Crystal record: Ni9GaGe2 (P-3m1)

This crystal was derived from Ni3Ge (Pm-3m) by replacing 33.3% of the Ge by Ga in an ordered pattern.

The geometry is from r2SCAN (our DFT code, 500 eV cutoff) under symmetry constraints. Single-point runs followed with PBEsol+SOC (VASP). Values from the hybrid HSE06 (our DFT code) and PBEsol (our DFT code) follow a separate relaxation.

Computing times, on virtual CPUs of a shared AMD EPYC server
Method | k-points | One run
r2SCAN (our DFT code) | 7×7×5 | 93 s on 1 CPU
PBEsol (our DFT code) | 7×7×5 | 67 s on 1 CPU
PBEsol+SOC (VASP) | 7×7×5 | not given
mBEEF (VASP) | 7×7×5 | not given
r2SCAN+rVV10 (our DFT code) | 7×7×5 | 75 s on 1 CPU
HSE06 (our DFT code) | 7×7×5 | 77 s on 16 CPUs
HISS (our DFT code) | 7×7×5 | 89 s on 16 CPUs
PBEsol+DMFT (w2dynamics) | 10×10×6 | not given
One run is the wall time to compute the 12-atom cell from scratch, at fixed geometry with those k-points, plus any analysis of its bands, orbitals and charges, which differs between methods. DMFT's k-points and times are for primitive cells, which can have fewer atoms, and one run covers its bands and all the iterations of its loop.

HSE06 tends to make a metal's bands too wide and its moments too large, so a GGA is often nearer to measurement. The density of states is a broadened average over interpolated bands, and can be 20% or more from the value at the Fermi level itself. The spins were started parallel, and another order may lie lower.

data_Ni9GaGe2
_symmetry_space_group_name_H-M 'P-3m1'
_symmetry_Int_Tables_number 164
_cell_length_a 5
_cell_length_b 5
_cell_length_c 6.119
_cell_angle_alpha 90
_cell_angle_beta 90
_cell_angle_gamma 120
loop_
_atom_site_label
_atom_site_fract_x
_atom_site_fract_y
_atom_site_fract_z
Ni1 0 0.5 0
Ni2 0.1669 0.3337 0.3338
Ga1 0 0 0
Ge1 0.6667 0.3333 0.3313

Property | Method and value
Formation energy (eV/atom) | r2SCAN gives −0.256, PBEsol gives −0.335
Spin moment per atom (μB) | r2SCAN gives 0.12, HSE06 gives 0.42, PBEsol gives 0.05, PBEsol+SOC gives 0.05
Volume per atom (Å³) | r2SCAN gives 11.04, PBEsol gives 10.96
Bulk modulus (GPa) | PBEsol gives 215
Density of states within 0.4 eV of E_F (states/eV per atom) | r2SCAN gives 0.62, HSE06 gives 0.17, PBEsol gives 0.90, PBEsol+SOC gives 0.92
Shear modulus (GPa) | PBEsol gives 97

It has no band gap in r2SCAN, and the states at the Fermi level are mainly Ni d. It has none in HSE06 or HISS either. Dynamical mean-field theory (PBEsol+DMFT in w2dynamics; U = 8.5 eV and J = 0.93 eV on Ni d) describes the paramagnet at 600 K. Such results depend on U and J. The paramagnet is a Fermi liquid. It has a mass enhancement of 1.6 and no large unscreened d moment.

At 0 K, r2SCAN finds no imaginary vibration at the zone centre.